Orthorhombic TaVCuPtPd12 from first principles

This crystal was derived from VPtPd6 (P4/mmm) by replacing 50% of the Pt by Ni in an ordered pattern, then replacing Ni by Cu, then replacing 50% of the V by Ta in an ordered pattern.

r2SCAN: meta-GGA DFT (our DFT code), gave the structure
HSE06: hybrid DFT (our DFT code), relaxed for itself
PBEsol: plane-wave DFT (our DFT code), relaxed for itself

Computing times, on virtual CPUs of a shared AMD EPYC server
Method | k-points | One run
r2SCAN (our DFT code) | 6×6×6 | 99 s on 2 CPUs
r2SCAN (VASP) | 6×6×6 | not given
PBEsol (our DFT code) | 6×6×6 | 2 min on 1 CPU
r2SCAN+SOC (our DFT code) | 6×6×6 | 90 s on 6 CPUs
HSE06 (our DFT code) | 6×6×6 | 52 s on 16 CPUs
One run is the wall time to compute the 16-atom cell from scratch, at fixed geometry with those k-points, plus any analysis of its bands, orbitals and charges, which differs between methods.

HSE06 tends to make a metal's bands too wide and its moments too large, so a GGA is often nearer to measurement. The density of states is a broadened average over interpolated bands, and can be 20% or more from the value at the Fermi level itself.

The crystal is orthorhombic (Immm). Its primitive cell in POSCAR format:
TaVCuPtPd12
1.0
5.5406 0.0199 3.8296
0.0199 5.5406 3.8296
-5.5406 -0.0199 3.8296
Ta V Pd Cu Pt
1 1 12 1 1
Direct
0 0 0
0.5 0 0.5
0.7468 0.5004 0.7528
0.2532 0.4996 0.2472
0.2532 0.9939 0.7528
0.7468 0.0061 0.2472
0.2458 0.2455 0.0003
0.7542 0.2455 0.5087
0.2458 0.7545 0.4913
0.7542 0.7545 0.9997
0.4969 0.2452 0.7421
0.0127 0.2452 0.2579
0.9873 0.7548 0.7421
0.5031 0.7548 0.2579
0 0.5 0.5
0.5 0.5 0

Property | Method and value
Formation energy (eV/atom) | r2SCAN gives −0.254, HSE06 gives −0.339, PBEsol gives −0.260
Volume per atom (Å³) | r2SCAN gives 14.69, HSE06 gives 14.71, PBEsol gives 14.39
Bulk modulus (GPa) | PBEsol gives 217
Density of states within 0.4 eV of E_F (states/eV per atom) | r2SCAN gives 0.81, HSE06 gives 0.45, PBEsol gives 0.90
Shear modulus (GPa) | PBEsol gives 79
Debye temperature from elasticity (K) | PBEsol gives 341

It has no band gap in r2SCAN. It has none in HSE06 either.

At 0 K, PBEsol finds no imaginary vibration at the zone centre.